Crystal record: Cs2AgCl (Cmcm)

The starting structure is a calculated one from the Alexandria database (agm005757686).

How was it computed?
Our DFT code relaxed the cell in r2SCAN, with our DFT code's soft PAW datasets, plane waves to 500 eV, Gaussian smearing of 0.02 eV. A copy was also relaxed with PBEsol (our DFT code) and the machine-learned potential MACE-MPA-0.

Computing times, on virtual CPUs of a shared Intel Xeon server
Method | k-points | One run
r2SCAN (our DFT code) | 6×5×5 | 2.4 min on 2 CPUs
r2SCAN (VASP) | 6×5×5 | not given
PBEsol (our DFT code) | 6×5×5 | 2.1 min on 1 CPU
r2SCAN+D3(BJ)-ATM+SOC (our DFT code) | 6×5×5 | 1.8 min on 4 CPUs
HSE06 (our DFT code) | 3×3×3 | 83 s on 2 CPUs
MACE-MPA-0 | n/a | under 1 s on 1 CPU
One run is the wall time to compute the 8-atom cell from scratch, at fixed geometry with those k-points, plus any analysis of its bands, orbitals and charges, which differs between methods. Semilocal runs correct the energies, forces and stresses of HSE06 (our DFT code) for a coarse k-mesh, and a single run's time leaves them out.

Where are the atoms?
The crystal is orthorhombic (Cmcm). Its primitive cell in fractional coordinates:
a, b, c = 4.984, 5.095, 14.298 Å; α, β, γ = 79.74°, 90°, 90°
Cl 0.75 0.8087 0.3825
Cl 0.25 0.1913 0.6175
Ag 0.75 0.5253 0.9494
Ag 0.25 0.4747 0.0506
Cs 0.75 0.9316 0.1368
Cs 0.25 0.0684 0.8632
Cs 0.75 0.686 0.6281
Cs 0.25 0.314 0.3719

What does the calculation predict?
Property | r2SCAN | PBEsol | MACE-MPA-0
Formation energy (eV/atom) | −1.086 | −0.943 | −1.009
Volume per atom (Å³) | 44.66 | 42.40 | 47.00
Bulk modulus (GPa) | n/a | 10 | 7
Shear modulus (GPa) | n/a | 5 | 3
Debye temperature from elasticity (K) | n/a | 110 | 89
Highest TO phonon at Γ (cm⁻¹) | n/a | 136 | 111

It has no band gap in r2SCAN. It has none in HSE06 either.

What is known of its stability?
At 0 K, PBEsol finds no imaginary vibration at the zone centre.